Relaxed structures: HfZrSi2O8

In HfZrSi2O8, one Si atom in 8 (site 2 of 2) was replaced by Al or Ga. All runs used one cell of 48 atoms, in which the atoms and the lattice relaxed.

Ga substituting for Si (site 2 of 2) in HfZrSi2O8 (I-4m2), 1 in 8, relaxed in LDA:
{"group": "I-42m", "cell": {"a": 9.271, "c": 11.975}, "sites": [["Ga", "2a", 0, 0, 0], ["Hf", "8i", 0.2495, 0.2495, 0.1291], ["O", "8i", 0.0932, 0.0932, 0.5889], ["O", "8i", 0.0974, 0.0974, 0.1046], ["O", "8i", 0.1579, 0.1579, 0.7849], ["O", "8i", 0.1587, 0.1587, 0.2912], ["O", "16j", 0.0899, 0.4053, 0.6603], ["O", "16j", 0.1544, 0.3389, 0.9683], ["Si", "2b", 0, 0, 0.5], ["Si", "4d", 0, 0.5, 0.25], ["Si", "8i", 0.2478, 0.2478, 0.8783], ["Zr", "4c", 0, 0.5, 0], ["Zr", "4e", 0, 0, 0.2525]]}
